Relaxed structures: VRu

In VRu, one V atom in 16 was replaced by Li, Pt or Au. All runs used one cell of 32 atoms, in which the atoms and the lattice relaxed.

Li substituting for V in VRu (Pm-3m), 1 in 16, relaxed in r2SCAN:
{"group": "Fm-3m", "cell": {"a": 11.918}, "sites": [["Li", "4a", 0, 0, 0], ["Ru", "32f", 0.1221, 0.1221, 0.3779], ["Ru", "32f", 0.1258, 0.1258, 0.1258], ["V", "4b", 0, 0, 0.5], ["V", "8c", 0.25, 0.25, 0.25], ["V", "24d", 0, 0.25, 0.25], ["V", "24e", 0, 0, 0.2436]]}

Li substituting for V in VRu (Pm-3m), 1 in 16, relaxed in PBEsol:
{"group": "Fm-3m", "cell": {"a": 11.856}, "sites": [["Li", "4a", 0, 0, 0], ["Ru", "32f", 0.1222, 0.1222, 0.3778], ["Ru", "32f", 0.1256, 0.1256, 0.1256], ["V", "4b", 0, 0, 0.5], ["V", "8c", 0.25, 0.25, 0.25], ["V", "24d", 0, 0.25, 0.25], ["V", "24e", 0, 0, 0.2437]]}

Li substituting for V in VRu (Pm-3m), 1 in 16, relaxed in r2SCAN+rVV10:
{"group": "Fm-3m", "cell": {"a": 11.888}, "sites": [["Li", "4a", 0, 0, 0], ["Ru", "32f", 0.1222, 0.1222, 0.3778], ["Ru", "32f", 0.1257, 0.1257, 0.1257], ["V", "4b", 0, 0, 0.5], ["V", "8c", 0.25, 0.25, 0.25], ["V", "24d", 0, 0.25, 0.25], ["V", "24e", 0, 0, 0.2437]]}

Li substituting for V in VRu (Pm-3m), 1 in 16, relaxed in HSE06:
{"group": "Fm-3m", "cell": {"a": 11.858}, "sites": [["Li", "4a", 0, 0, 0], ["Ru", "32f", 0.1214, 0.1214, 0.3786], ["Ru", "32f", 0.1262, 0.1262, 0.1262], ["V", "4b", 0, 0, 0.5], ["V", "8c", 0.25, 0.25, 0.25], ["V", "24d", 0, 0.25, 0.25], ["V", "24e", 0, 0, 0.2423]]}

Pt substituting for V in VRu (Pm-3m), 1 in 16, relaxed in r2SCAN:
{"group": "Fm-3m", "cell": {"a": 11.984}, "sites": [["Pt", "4a", 0, 0, 0], ["Ru", "32f", 0.1209, 0.1209, 0.3791], ["Ru", "32f", 0.1327, 0.1327, 0.1327], ["V", "4b", 0, 0, 0.5], ["V", "8c", 0.25, 0.25, 0.25], ["V", "24d", 0, 0.25, 0.25], ["V", "24e", 0, 0, 0.2376]]}

Pt substituting for V in VRu (Pm-3m), 1 in 16, relaxed in PBEsol:
{"group": "Fm-3m", "cell": {"a": 11.916}, "sites": [["Pt", "4a", 0, 0, 0], ["Ru", "32f", 0.1211, 0.1211, 0.3789], ["Ru", "32f", 0.1319, 0.1319, 0.1319], ["V", "4b", 0, 0, 0.5], ["V", "8c", 0.25, 0.25, 0.25], ["V", "24d", 0, 0.25, 0.25], ["V", "24e", 0, 0, 0.2385]]}

Pt substituting for V in VRu (Pm-3m), 1 in 16, relaxed in r2SCAN+rVV10:
{"group": "Fm-3m", "cell": {"a": 11.953}, "sites": [["Pt", "4a", 0, 0, 0], ["Ru", "32f", 0.121, 0.121, 0.379], ["Ru", "32f", 0.1326, 0.1326, 0.1326], ["V", "4b", 0, 0, 0.5], ["V", "8c", 0.25, 0.25, 0.25], ["V", "24d", 0, 0.25, 0.25], ["V", "24e", 0, 0, 0.2377]]}

Pt substituting for V in VRu (Pm-3m), 1 in 16, relaxed in HSE06:
{"group": "Fm-3m", "cell": {"a": 11.935}, "sites": [["Pt", "4a", 0, 0, 0], ["Ru", "32f", 0.1213, 0.1213, 0.3787], ["Ru", "32f", 0.1339, 0.1339, 0.1339], ["V", "4b", 0, 0, 0.5], ["V", "8c", 0.25, 0.25, 0.25], ["V", "24d", 0, 0.25, 0.25], ["V", "24e", 0, 0, 0.2361]]}

Au substituting for V in VRu (Pm-3m), 1 in 16, relaxed in r2SCAN:
{"group": "Fm-3m", "cell": {"a": 11.995}, "sites": [["Au", "4a", 0, 0, 0], ["Ru", "32f", 0.1213, 0.1213, 0.3787], ["Ru", "32f", 0.1319, 0.1319, 0.1319], ["V", "4b", 0, 0, 0.5], ["V", "8c", 0.25, 0.25, 0.25], ["V", "24d", 0, 0.25, 0.25], ["V", "24e", 0, 0, 0.242]]}

Au substituting for V in VRu (Pm-3m), 1 in 16, relaxed in PBEsol:
{"group": "Fm-3m", "cell": {"a": 11.928}, "sites": [["Au", "4a", 0, 0, 0], ["Ru", "32f", 0.1215, 0.1215, 0.3785], ["Ru", "32f", 0.1312, 0.1312, 0.1312], ["V", "4b", 0, 0, 0.5], ["V", "8c", 0.25, 0.25, 0.25], ["V", "24d", 0, 0.25, 0.25], ["V", "24e", 0, 0, 0.2426]]}

Au substituting for V in VRu (Pm-3m), 1 in 16, relaxed in r2SCAN+rVV10:
{"group": "Fm-3m", "cell": {"a": 11.963}, "sites": [["Au", "4a", 0, 0, 0], ["Ru", "32f", 0.1214, 0.1214, 0.3786], ["Ru", "32f", 0.1317, 0.1317, 0.1317], ["V", "4b", 0, 0, 0.5], ["V", "8c", 0.25, 0.25, 0.25], ["V", "24d", 0, 0.25, 0.25], ["V", "24e", 0, 0, 0.2421]]}

Au substituting for V in VRu (Pm-3m), 1 in 16, relaxed in HSE06:
{"group": "Fm-3m", "cell": {"a": 11.955}, "sites": [["Au", "4a", 0, 0, 0], ["Ru", "32f", 0.1207, 0.1207, 0.3793], ["Ru", "32f", 0.1342, 0.1342, 0.1342], ["V", "4b", 0, 0, 0.5], ["V", "8c", 0.25, 0.25, 0.25], ["V", "24d", 0, 0.25, 0.25], ["V", "24e", 0, 0, 0.2394]]}
